Relaxed structures: CuNi

In CuNi, one Ni atom in 16 was replaced by Al or Pd. All runs used one cell of 32 atoms, in which the atoms and the lattice relaxed.

Al substituting for Ni in CuNi (P4/mmm), 1 in 16, relaxed in PBEsol:
{"group": "I4/mmm", "cell": {"a": 9.902, "c": 7.09}, "sites": [["Al", "2a", 0, 0, 0], ["Cu", "16k", 0.1247, 0.3753, 0.25], ["Cu", "16m", 0.1263, 0.1263, 0.254], ["Ni", "2b", 0, 0, 0.5], ["Ni", "4c", 0, 0.5, 0], ["Ni", "8h", 0.2488, 0.2488, 0], ["Ni", "8i", 0, 0.2491, 0], ["Ni", "8j", 0, 0.2513, 0.5]]}

Pd substituting for Ni in CuNi (P4/mmm), 1 in 16, relaxed in PBEsol:
{"group": "I4/mmm", "cell": {"a": 9.914, "c": 7.117}, "sites": [["Cu", "16k", 0.1246, 0.3754, 0.25], ["Cu", "16m", 0.1271, 0.1271, 0.2552], ["Ni", "2b", 0, 0, 0.5], ["Ni", "4c", 0, 0.5, 0], ["Ni", "8h", 0.2485, 0.2485, 0], ["Ni", "8i", 0, 0.2553, 0], ["Ni", "8j", 0, 0.2514, 0.5], ["Pd", "2a", 0, 0, 0]]}
